Relaxed structures: SnGe5N8

One point defect at a time was put into SnGe5N8: Ge vacancy (site 4 of 5); Sn interstitial; Cu interstitial. The perfect cell has 28 atoms. Its lattice was held, and the atoms relaxed.

SnGe5N8 (Pm), relaxed in r2SCAN (VASP):
{"group": "Pm", "cell": {"a": 8.122, "b": 3.139, "c": 8.208, "beta": 119.26}, "sites": [["Ge", "1a", 0.7685, 0, 0.5953], ["Ge", "1a", 0.8356, 0, 0.2349], ["Ge", "1b", 0.1637, 0.5, 0.7537], ["Ge", "1b", 0.2369, 0.5, 0.4179], ["Ge", "1b", 0.5952, 0.5, 0.8304], ["N", "1a", 0.0254, 0, 0.6833], ["N", "1a", 0.3075, 0, 0.3534], ["N", "1a", 0.667, 0, 0.9749], ["N", "1a", 0.6822, 0, 0.3418], ["N", "1b", 0.3005, 0.5, 0.0046], ["N", "1b", 0.3369, 0.5, 0.6721], ["N", "1b", 0.703, 0.5, 0.6741], ["N", "1b", 0.9749, 0.5, 0.2967], ["Sn", "1a", 0.4028, 0, 0.1671]]}

A neutral Ge vacancy (site 4 of 5) in SnGe5N8 (Pm), 28-atom cell, spin-polarized, relaxed in r2SCAN (VASP):
27
Lattice="0 -6.2774 0 8.1215 0 0.0281 -4.0366 3.1387 7.1464" pbc="T T T"
N 2.277 -4.73 0.032
N 2.277 -1.547 0.032
Sn 2.558 -3.139 1.147
Sn 2.593 0 1.226
Ge 5.827 -3.139 1.678
Ge 5.877 0 1.704
N 6.741 -4.69 2.097
N 6.741 -1.587 2.097
N 4.12 -3.139 2.437
N 4.195 0 2.491
N 1.103 -3.139 2.566
N 1.067 0 2.564
Ge 0.232 -4.702 2.998
Ge 0.232 -1.576 2.998
Ge 3.827 -3.139 4.271
N -2.272 0 4.611
N -2.529 -3.139 4.789
N 0.018 -1.605 4.815
N 0.018 1.605 4.815
N 3.094 -1.643 5.083
N 3.094 1.643 5.083
Ge -1.735 -1.585 5.372
Ge -1.735 1.585 5.372
Ge 1.464 -1.569 5.952
Ge 1.464 1.569 5.952
N 1.476 -3.139 6.996
N 1.35 0 6.995

A neutral Ge vacancy (site 4 of 5) in SnGe5N8 (Pm), 28-atom cell, spin-polarized, relaxed in PBEsol (VASP):
27
Lattice="0 -6.273 0 8.1007 0 0.0331 -4.0218 3.1365 7.1439" pbc="T T T"
N 2.21 -4.726 0.015
N 2.21 -1.547 0.015
Sn 2.586 -3.137 1.119
Sn 2.623 0 1.2
Ge 5.83 -3.137 1.709
Ge 5.873 0 1.761
N 6.762 -4.686 2.105
N 6.762 -1.587 2.105
N 4.119 -3.137 2.44
N 4.19 0 2.48
N 1.149 -3.137 2.579
N 1.106 0 2.571
Ge 0.275 -4.698 2.998
Ge 0.275 -1.575 2.998
Ge 3.793 -3.137 4.278
N -2.316 0 4.564
N -2.508 -3.137 4.725
N 0.024 -1.606 4.827
N 0.024 1.606 4.827
N 3.067 -1.661 5.079
N 3.067 1.661 5.079
Ge -1.763 -1.573 5.345
Ge -1.763 1.573 5.345
Ge 1.484 -1.573 5.983
Ge 1.484 1.573 5.983
N 1.341 0 7.018
N 1.389 -3.137 7.057

A neutral Sn interstitial in SnGe5N8 (Pm), 28-atom cell, relaxed in r2SCAN (VASP):
29
Lattice="0 -6.2774 0 8.1215 0 0.0281 -4.0366 3.1387 7.1464" pbc="T T T"
Sn 0.261 -3.154 0.264
Sn 3.429 -3.394 0.745
Sn 2.496 0.113 1.018
Ge 5.851 0.017 1.71
N 6.815 -4.694 2.142
N 6.797 -1.509 2.257
N 4.124 0.125 2.331
N 1.09 -3.131 2.392
Ge 5.917 -3.105 2.544
N 4.151 -2.79 2.515
N 1.21 -0.009 2.618
Ge 0.366 -4.711 3.015
Ge 0.348 -1.56 3.074
Ge 3.767 0.028 4.118
Ge 3.683 -3.096 4.234
N -2.473 -3.229 4.484
N -2.577 -0.002 4.712
N 2.915 -1.518 4.809
N 0.056 1.597 4.807
N 2.954 1.591 4.783
N -0.046 -1.606 4.896
Ge -1.862 -1.621 5.337
Ge -1.681 1.513 5.315
Ge 1.457 -1.536 5.99
Ge 1.499 1.577 5.966
N -2.756 -1.908 6.898
N 1.561 -3.13 6.984
N 1.381 0.04 6.985
N -1.663 1.447 7.147

A neutral Sn interstitial in SnGe5N8 (Pm), 28-atom cell, relaxed in PBEsol (VASP):
29
Lattice="0 -6.273 0 8.1007 0 0.0331 -4.0218 3.1365 7.1439" pbc="T T T"
Sn 0.226 -3.171 0.252
Sn 3.376 -3.4 0.769
Sn 2.497 0.093 1.005
Ge 5.849 0.02 1.724
N 6.828 -4.687 2.127
N 6.812 -1.51 2.234
N 4.116 0.165 2.33
N 1.124 -3.13 2.39
Ge 5.904 -3.099 2.509
N 4.137 -2.74 2.514
N 1.249 -0.008 2.642
Ge 0.391 -4.704 3.023
Ge 0.373 -1.562 3.079
Ge 3.738 0.027 4.114
Ge 3.673 -3.092 4.235
N -2.463 -3.232 4.46
N -2.573 -0.012 4.688
N 2.903 -1.518 4.826
N 0.06 1.593 4.814
N 2.953 1.591 4.808
N -0.041 -1.599 4.898
Ge -1.857 -1.626 5.327
Ge -1.685 1.505 5.304
Ge 1.445 -1.532 6.011
Ge 1.491 1.575 5.986
N -2.747 -1.925 6.889
N 1.541 -3.127 6.999
N 1.387 0.04 7.025
N -1.692 1.433 7.138

A neutral Cu interstitial in SnGe5N8 (Pm), 28-atom cell, relaxed in r2SCAN (VASP):
29
Lattice="0 -6.2774 0 8.1215 0 0.0281 -4.0366 3.1387 7.1464" pbc="T T T"
N 2.349 -4.754 0.069
Cu 7.995 -1.613 0.15
Sn 2.641 -3.109 1.159
Sn 2.642 -0.121 1.159
Ge 5.87 -3.205 1.742
Ge 5.87 -0.022 1.742
N 6.904 -1.614 1.929
N 6.817 -4.753 2.125
N 4.194 -3.22 2.483
N 4.194 -0.002 2.484
N 1.199 -3.193 2.634
N 1.199 -0.035 2.634
Ge 0.314 -4.753 3.023
Ge 0.343 -1.614 3.038
Ge 3.877 -3.172 4.294
Ge 3.877 -0.057 4.294
N -2.455 -3.151 4.737
N -2.454 -0.08 4.738
N 0.063 -1.615 4.842
N 3.053 -1.615 4.917
N 0.044 1.524 4.864
N 3.131 1.524 5.08
Ge -1.724 1.523 5.326
Ge -1.671 -1.615 5.411
Ge 1.508 -1.614 5.981
Ge 1.475 1.525 6.014
N 1.436 -3.17 7.031
N 1.436 -0.059 7.031
N -2.227 1.523 7.097

A neutral Cu interstitial in SnGe5N8 (Pm), 28-atom cell, relaxed in PBEsol (VASP):
29
Lattice="0 -6.273 0 8.1007 0 0.0331 -4.0218 3.1365 7.1439" pbc="T T T"
N 2.267 -4.75 0.053
Cu 7.967 -1.612 0.091
Sn 2.656 -3.12 1.136
Sn 2.656 -0.108 1.136
Ge 5.868 -3.201 1.76
Ge 5.868 -0.024 1.76
N 6.931 -1.613 1.892
N 6.827 -4.749 2.119
N 4.181 -3.211 2.489
N 4.181 -0.013 2.489
N 1.247 -3.192 2.655
N 1.247 -0.035 2.655
Ge 0.341 -4.75 3.024
Ge 0.372 -1.614 3.031
Ge 3.848 -3.169 4.301
Ge 3.848 -0.057 4.301
N -2.446 -3.152 4.705
N -2.446 -0.075 4.705
N 0.061 -1.613 4.834
N 0.054 1.523 4.86
N 3.046 -1.613 4.953
N 3.146 1.524 5.158
Ge -1.716 1.523 5.315
Ge -1.675 -1.614 5.391
Ge 1.487 -1.613 5.995
Ge 1.456 1.523 6.044
N 1.373 -3.162 7.056
N 1.372 -0.064 7.056
N -2.208 1.522 7.1
